Relaxed structures: In4Al2N5P

In In4Al2N5P, every P atom was replaced by As or Sb. Each began in the structure of In4Al2N5P, and the atoms and the lattice relaxed within its symmetry.

In4Al2N5P (P3m1), relaxed in r2SCAN+SOC:
{"group": "P3m1", "cell": {"a": 3.517, "c": 17.194}, "sites": [["Al", "1c", "2/3", "1/3", 0.1698], ["Al", "1c", "2/3", "1/3", 0.862], ["In", "1b", "1/3", "2/3", 0.0137], ["In", "1b", "1/3", "2/3", 0.3197], ["In", "1b", "1/3", "2/3", 0.656], ["In", "1c", "2/3", "1/3", 0.4873], ["N", "1b", "1/3", "2/3", 0.1406], ["N", "1b", "1/3", "2/3", 0.4453], ["N", "1c", "2/3", "1/3", 0.2779], ["N", "1c", "2/3", "1/3", 0.613], ["N", "1c", "2/3", "1/3", 0.971], ["P", "1b", "1/3", "2/3", 0.8036]]}

In4Al2N5As (P3m1), relaxed in r2SCAN:
{"group": "P3m1", "cell": {"a": 3.532, "c": 17.404}, "sites": [["Al", "1c", "2/3", "1/3", 0.1715], ["Al", "1c", "2/3", "1/3", 0.8679], ["As", "1b", "1/3", "2/3", 0.8017], ["In", "1b", "1/3", "2/3", 0.0174], ["In", "1b", "1/3", "2/3", 0.3192], ["In", "1b", "1/3", "2/3", 0.6499], ["In", "1c", "2/3", "1/3", 0.4842], ["N", "1b", "1/3", "2/3", 0.1425], ["N", "1b", "1/3", "2/3", 0.4435], ["N", "1c", "2/3", "1/3", 0.2782], ["N", "1c", "2/3", "1/3", 0.6091], ["N", "1c", "2/3", "1/3", 0.9748]]}

In4Al2N5As (P3m1), relaxed in PBEsol:
{"group": "P3m1", "cell": {"a": 3.521, "c": 17.407}, "sites": [["Al", "1c", "2/3", "1/3", 0.1714], ["Al", "1c", "2/3", "1/3", 0.8683], ["As", "1b", "1/3", "2/3", 0.8006], ["In", "1b", "1/3", "2/3", 0.018], ["In", "1b", "1/3", "2/3", 0.3194], ["In", "1b", "1/3", "2/3", 0.6494], ["In", "1c", "2/3", "1/3", 0.484], ["N", "1b", "1/3", "2/3", 0.1427], ["N", "1b", "1/3", "2/3", 0.4435], ["N", "1c", "2/3", "1/3", 0.2785], ["N", "1c", "2/3", "1/3", 0.6087], ["N", "1c", "2/3", "1/3", 0.9755]]}

In4Al2N5As (P3m1), relaxed in r2SCAN+SOC:
{"group": "P3m1", "cell": {"a": 3.531, "c": 17.401}, "sites": [["Al", "1c", "2/3", "1/3", 0.1715], ["Al", "1c", "2/3", "1/3", 0.8678], ["As", "1b", "1/3", "2/3", 0.8017], ["In", "1b", "1/3", "2/3", 0.0174], ["In", "1b", "1/3", "2/3", 0.3192], ["In", "1b", "1/3", "2/3", 0.6499], ["In", "1c", "2/3", "1/3", 0.4842], ["N", "1b", "1/3", "2/3", 0.1425], ["N", "1b", "1/3", "2/3", 0.4435], ["N", "1c", "2/3", "1/3", 0.2782], ["N", "1c", "2/3", "1/3", 0.6091], ["N", "1c", "2/3", "1/3", 0.9748]]}

In4Al2N5Sb (P3m1), relaxed in r2SCAN:
{"group": "P3m1", "cell": {"a": 3.544, "c": 18.091}, "sites": [["Al", "1c", "2/3", "1/3", 0.176], ["Al", "1c", "2/3", "1/3", 0.8842], ["In", "1b", "1/3", "2/3", 0.0278], ["In", "1b", "1/3", "2/3", 0.3175], ["In", "1b", "1/3", "2/3", 0.6344], ["In", "1c", "2/3", "1/3", 0.4758], ["N", "1b", "1/3", "2/3", 0.1479], ["N", "1b", "1/3", "2/3", 0.4375], ["N", "1c", "2/3", "1/3", 0.2785], ["N", "1c", "2/3", "1/3", 0.5974], ["N", "1c", "2/3", "1/3", 0.9857], ["Sb", "1b", "1/3", "2/3", 0.7974]]}

In4Al2N5Sb (P3m1), relaxed in PBEsol:
{"group": "P3m1", "cell": {"a": 3.517, "c": 18.194}, "sites": [["Al", "1c", "2/3", "1/3", 0.176], ["Al", "1c", "2/3", "1/3", 0.8859], ["In", "1b", "1/3", "2/3", 0.0291], ["In", "1b", "1/3", "2/3", 0.3178], ["In", "1b", "1/3", "2/3", 0.6337], ["In", "1c", "2/3", "1/3", 0.4755], ["N", "1b", "1/3", "2/3", 0.1483], ["N", "1b", "1/3", "2/3", 0.4367], ["N", "1c", "2/3", "1/3", 0.2784], ["N", "1c", "2/3", "1/3", 0.596], ["N", "1c", "2/3", "1/3", 0.9871], ["Sb", "1b", "1/3", "2/3", 0.7956]]}

In4Al2N5Sb (P3m1), relaxed in r2SCAN+SOC:
{"group": "P3m1", "cell": {"a": 3.543, "c": 18.089}, "sites": [["Al", "1c", "2/3", "1/3", 0.1759], ["Al", "1c", "2/3", "1/3", 0.8842], ["In", "1b", "1/3", "2/3", 0.0278], ["In", "1b", "1/3", "2/3", 0.3176], ["In", "1b", "1/3", "2/3", 0.6344], ["In", "1c", "2/3", "1/3", 0.4758], ["N", "1b", "1/3", "2/3", 0.1479], ["N", "1b", "1/3", "2/3", 0.4375], ["N", "1c", "2/3", "1/3", 0.2785], ["N", "1c", "2/3", "1/3", 0.5974], ["N", "1c", "2/3", "1/3", 0.9857], ["Sb", "1b", "1/3", "2/3", 0.7973]]}
